Relaxed structures: Hf4CN3

The amount of B in Hf4CN3 was varied, by putting it in place of one N atom (site 2 of 2) in cells of 40 and 16 atoms. In each cell the atoms and the lattice relaxed.

B substituting for N (site 2 of 2) in Hf4CN3 (I4/mmm), 6.67% B, relaxed in r2SCAN (VASP):
{"group": "I4/m", "cell": {"a": 10.188, "c": 9.127}, "sites": [["B", "2a", 0, 0, 0], ["C", "2b", 0, 0, 0.5], ["C", "8h", 0.1007, 0.3028, 0], ["Hf", "4c", 0, 0.5, 0], ["Hf", "4e", 0, 0, 0.2507], ["Hf", "8h", 0.1006, 0.8001, 0], ["Hf", "8h", 0.1013, 0.8012, 0.5], ["Hf", "16i", 0.0996, 0.2981, 0.2444], ["N", "4d", 0, 0.5, 0.25], ["N", "8h", 0.0973, 0.2997, 0.5], ["N", "16i", 0.1011, 0.7971, 0.2522]]}

B substituting for N (site 2 of 2) in Hf4CN3 (I4/mmm), 6.67% B, relaxed in PBEsol (VASP):
{"group": "I4/m", "cell": {"a": 10.136, "c": 9.077}, "sites": [["B", "2a", 0, 0, 0], ["C", "2b", 0, 0, 0.5], ["C", "8h", 0.1005, 0.3022, 0], ["Hf", "4c", 0, 0.5, 0], ["Hf", "4e", 0, 0, 0.2514], ["Hf", "8h", 0.1009, 0.7989, 0], ["Hf", "8h", 0.1012, 0.8008, 0.5], ["Hf", "16i", 0.0997, 0.2987, 0.2458], ["N", "4d", 0, 0.5, 0.25], ["N", "8h", 0.0975, 0.2996, 0.5], ["N", "16i", 0.1008, 0.7977, 0.2517]]}

B substituting for N (site 2 of 2) in Hf4CN3 (I4/mmm), 16.7% B, relaxed in r2SCAN (VASP):
{"group": "Cmmm", "cell": {"a": 6.478, "b": 9.144, "c": 6.491}, "sites": [["B", "2a", 0, 0, 0], ["C", "2b", 0, 0.5, 0], ["C", "2d", 0, 0, 0.5], ["Hf", "4i", 0, 0.2512, 0], ["Hf", "4j", 0, 0.2462, 0.5], ["Hf", "8o", 0.2493, 0.5, 0.2491], ["N", "2c", 0, 0.5, 0.5], ["N", "8m", 0.25, 0.25, 0.2556]]}

B substituting for N (site 2 of 2) in Hf4CN3 (I4/mmm), 16.7% B, relaxed in PBEsol (VASP):
{"group": "Cmmm", "cell": {"a": 6.44, "b": 9.101, "c": 6.455}, "sites": [["B", "2a", 0, 0, 0], ["C", "2b", 0, 0.5, 0], ["C", "2d", 0, 0, 0.5], ["Hf", "4i", 0, 0.2518, 0], ["Hf", "4j", 0, 0.2468, 0.5], ["Hf", "8o", 0.2486, 0.5, 0.2505], ["N", "2c", 0, 0.5, 0.5], ["N", "8m", 0.25, 0.25, 0.2545]]}
